Relaxed structures: Cu2P

Films of Cu2P were cut with (100) or (101) faces. Each has the bulk's composition, and bare surfaces. The in-plane lattice was held at the bulk's, and all atoms relaxed.

Cu2P (P4/nmm), relaxed in PBEsol (GPAW):
{"group": "P4/nmm", "origin": 2, "cell": {"a": 3.642, "c": 5.711}, "sites": [["Cu", "2a", 0.25, 0.75, 0], ["Cu", "2c", 0.25, 0.25, 0.6751], ["P", "2c", 0.25, 0.25, 0.2771]]}

The (100) surface of Cu2P (P4/nmm), 10.9 Å film, relaxed in r2SCAN (VASP):
18
Lattice="3.6664 0 0 0 5.7095 0 0 0 22.0766" pbc="T T F"
P 1.833 4.232 6.264
Cu 0 5.5 6.527
Cu 1.833 2.204 7.122
P 0 1.437 8.249
Cu 1.833 5.57 8.23
Cu 0 3.727 8.446
Cu 1.833 1.876 9.899
Cu 0 5.682 10.138
P 1.833 4.138 10.164
Cu 1.833 0.028 11.938
P 0 1.571 11.913
Cu 0 3.833 12.178
Cu 1.833 1.982 13.63
Cu 0 0.14 13.846
P 1.833 4.272 13.828
Cu 0 3.506 14.955
Cu 1.833 0.209 15.55
P 0 1.477 15.812

The (100) surface of Cu2P (P4/nmm), 10.9 Å film, relaxed in PBEsol (GPAW):
18
Lattice="3.6422 0 0 0 5.7121 0 0 0 22.0766" pbc="T T F"
P 1.821 4.204 6.333
Cu 0 5.545 6.553
Cu 1.821 2.107 7.069
P 0 1.439 8.298
Cu 1.821 5.544 8.283
Cu 0 3.716 8.372
Cu 1.821 1.828 9.937
Cu 0 5.637 10.144
P 1.821 4.09 10.193
Cu 1.821 0.076 11.932
P 0 1.622 11.884
Cu 0 3.884 12.139
Cu 1.821 1.996 13.705
Cu 0 0.169 13.794
P 1.821 4.273 13.779
Cu 0 3.605 15.007
Cu 1.821 0.167 15.524
P 0 1.508 15.743

The (101) surface of Cu2P (P4/nmm), 12.2 Å film, relaxed in r2SCAN (VASP):
24
Lattice="6.7854 0 0 0 3.6664 0 0 0 24.7841" pbc="T T F"
Cu 0.526 0 7.069
Cu 4.877 0 7.075
P 2.693 0 7.586
P 6.102 1.833 7.608
Cu 1.484 1.833 8.488
Cu 3.971 1.833 8.54
Cu 5.342 0 9.843
Cu 2.803 0 9.995
P 0.599 0 10.808
P 4.149 1.833 10.944
Cu 1.92 1.833 11.58
Cu 6.192 1.833 11.967
Cu 3.383 0 12.817
Cu 0.87 0 13.204
P 5.427 0 13.84
P 2.191 1.833 13.977
Cu 6.773 1.833 14.789
Cu 4.233 1.833 14.941
Cu 5.604 0 16.244
Cu 1.306 0 16.296
P 3.473 0 17.176
P 0.097 1.833 17.198
Cu 2.264 1.833 17.715
Cu 4.698 1.833 17.709

The (101) surface of Cu2P (P4/nmm), 12.2 Å film, relaxed in PBEsol (GPAW):
24
Lattice="6.7745 0 0 0 3.6422 0 0 0 24.7841" pbc="T T F"
Cu 4.776 0 7.089
Cu 0.453 0 7.208
P 2.6 0 7.68
P 6.012 1.821 7.717
Cu 3.842 1.821 8.574
Cu 1.327 1.821 8.838
Cu 5.381 0 9.656
Cu 2.827 0 10.057
P 0.539 0 10.815
P 4.19 1.821 10.983
Cu 1.868 1.821 11.567
Cu 6.142 1.821 12.172
Cu 3.418 0 12.612
Cu 0.918 0 13.217
P 5.37 0 13.801
P 2.246 1.821 13.97
Cu 6.733 1.821 14.727
Cu 4.179 1.821 15.129
Cu 1.458 0 15.946
Cu 5.718 0 16.21
P 3.548 0 17.067
P 0.185 1.821 17.104
Cu 2.332 1.821 17.576
Cu 4.784 1.821 17.695
